Relaxed structures: ZrCuGe

In ZrCuGe, every Zr atom was replaced by Ti, Hf or Ta. Each began in the structure of ZrCuGe, and the atoms and the lattice relaxed within its symmetry.

ZrCuGe (P4/nmm), relaxed in r2SCAN+SOC:
{"group": "P4/nmm", "origin": 2, "cell": {"a": 3.813, "c": 6.717}, "sites": [["Cu", "2a", 0.25, 0.75, 0], ["Ge", "2c", 0.25, 0.25, 0.2389], ["Zr", "2c", 0.25, 0.25, 0.6552]]}

TiCuGe (P4/nmm), relaxed in PBEsol:
{"group": "P4/nmm", "origin": 2, "cell": {"a": 3.609, "c": 6.533}, "sites": [["Cu", "2a", 0.25, 0.75, 0], ["Ge", "2c", 0.25, 0.25, 0.2554], ["Ti", "2c", 0.25, 0.25, 0.6485]]}

TiCuGe (P4/nmm), relaxed in r2SCAN+SOC:
{"group": "P4/nmm", "origin": 2, "cell": {"a": 3.632, "c": 6.574}, "sites": [["Cu", "2a", 0.25, 0.75, 0], ["Ge", "2c", 0.25, 0.25, 0.2548], ["Ti", "2c", 0.25, 0.25, 0.6483]]}

HfCuGe (P4/nmm), relaxed in r2SCAN:
{"group": "P4/nmm", "origin": 2, "cell": {"a": 3.764, "c": 6.709}, "sites": [["Cu", "2a", 0.25, 0.75, 0], ["Ge", "2c", 0.25, 0.25, 0.2412], ["Hf", "2c", 0.25, 0.25, 0.6504]]}

HfCuGe (P4/nmm), relaxed in PBEsol:
{"group": "P4/nmm", "origin": 2, "cell": {"a": 3.743, "c": 6.664}, "sites": [["Cu", "2a", 0.25, 0.75, 0], ["Ge", "2c", 0.25, 0.25, 0.2415], ["Hf", "2c", 0.25, 0.25, 0.6506]]}

HfCuGe (P4/nmm), relaxed in r2SCAN+SOC:
{"group": "P4/nmm", "origin": 2, "cell": {"a": 3.762, "c": 6.707}, "sites": [["Cu", "2a", 0.25, 0.75, 0], ["Ge", "2c", 0.25, 0.25, 0.2414], ["Hf", "2c", 0.25, 0.25, 0.6504]]}

TaCuGe (P4/nmm), relaxed in PBEsol:
{"group": "P4/nmm", "origin": 2, "cell": {"a": 3.577, "c": 6.742}, "sites": [["Cu", "2a", 0.25, 0.75, 0], ["Ge", "2c", 0.25, 0.25, 0.2433], ["Ta", "2c", 0.25, 0.25, 0.6319]]}

TaCuGe (P4/nmm), relaxed in r2SCAN+SOC:
{"group": "P4/nmm", "origin": 2, "cell": {"a": 3.593, "c": 6.774}, "sites": [["Cu", "2a", 0.25, 0.75, 0], ["Ge", "2c", 0.25, 0.25, 0.2428], ["Ta", "2c", 0.25, 0.25, 0.6314]]}

TiCuGe (P4/nmm), held on the lattice of ZrCuGe, relaxed in r2SCAN:
{"group": "P4/nmm", "origin": 2, "cell": {"a": 3.813, "c": 6.718}, "sites": [["Cu", "2a", 0.25, 0.75, 0], ["Ge", "2c", 0.25, 0.25, 0.2533], ["Ti", "2c", 0.25, 0.25, 0.6525]]}

TiCuGe (P4/nmm), held on the lattice of ZrCuGe, relaxed in PBEsol:
{"group": "P4/nmm", "origin": 2, "cell": {"a": 3.785, "c": 6.663}, "sites": [["Cu", "2a", 0.25, 0.75, 0], ["Ge", "2c", 0.25, 0.25, 0.2539], ["Ti", "2c", 0.25, 0.25, 0.6535]]}

TiCuGe (P4/nmm), held on the lattice of ZrCuGe, relaxed in r2SCAN+SOC:
{"group": "P4/nmm", "origin": 2, "cell": {"a": 3.813, "c": 6.717}, "sites": [["Cu", "2a", 0.25, 0.75, 0], ["Ge", "2c", 0.25, 0.25, 0.2534], ["Ti", "2c", 0.25, 0.25, 0.6527]]}
